TbNiGa4 (Cmcm)

The starting structure is Materials Project mp-1102206.

Method
VASP relaxed the atoms and the lattice in PBE, with PBE PAW potentials (Ni_pv, Ga_d, Tb_3), a 520 eV cutoff, Gaussian smearing of 0.1 eV and 7×7×4 k-points along the computed cell's own vectors. The spins are collinear and spin–orbit coupling is left out, so no moment has an orbital part. An atom's moment is the part within a sphere round it, so the atoms' moments needn't add up to the cell's.

Computing times, on virtual CPUs of a shared Intel Xeon server
Method | k-points | Work | Runs | Total CPU time
PBE (VASP) | 7×7×4 | 1 cell of 12 atoms, relaxed | 6 | 6.1 h
A total includes any relaxation, mostly from another method's geometry, and further runs for band edges, spin states, other properties or references, whose cells and meshes can differ.

The 4f electrons of Tb are frozen in the core, as in Tb³⁺, so no computed moment includes theirs. By Hund's rules the free ion has 9 μB, from spin and orbit together, and a crystal's field can lower that. The PBE formation energy is against the pure elements, each relaxed by the same method, and has no fitted corrections. In a test on known compounds, such values lay typically 0.05 eV per atom from measured enthalpies, and over 0.18 in one case of ten. It doesn't show whether the crystal is stable against other compounds.

Structure
The crystal is orthorhombic, Cmcm (No. 63), with a = 4.116 Å, b = 15.348 Å, c = 6.585 Å. These and the sites are of the conventional cell, and the computed one has 12 atoms.

Element | Site | Position | Spin moment in PBE, without the 4f electrons of Tb (μB)
Ni | 4c | 0, 0.2240, 1/4 | 0.00
Ga | 4b | 0, 1/2, 0 | 0.00
Ga | 4c | 0, 0.0709, 1/4 | 0.00
Ga | 8f | 0, 0.6859, 0.0516 | 0.00
Tb | 4c | 0, 0.1188, 3/4 | 0.00

Results
Property | Method and value
Net spin moment of the 12-atom cell, without the 4f electrons of Tb | PBE gives 0.00 μB
Formation energy | PBE gives −0.537 eV/atom
Volume | PBE gives 17.33 Å³ per atom

In PBE the state given has no atom with a moment of 0.1 μB or more, and no gap or one of under 0.1 eV. Its spins started with sizes of 1.5 μB on Ni. The crystal was first relaxed from a start with parallel spins, and two other patterns of signs were then tried at that geometry. Both ended with much the same moments as the first. An order that wasn't tried may lie lower. The relaxation kept the symmetry of the atoms and their starting spins. Any distortions of under 0.02 Å were then averaged out.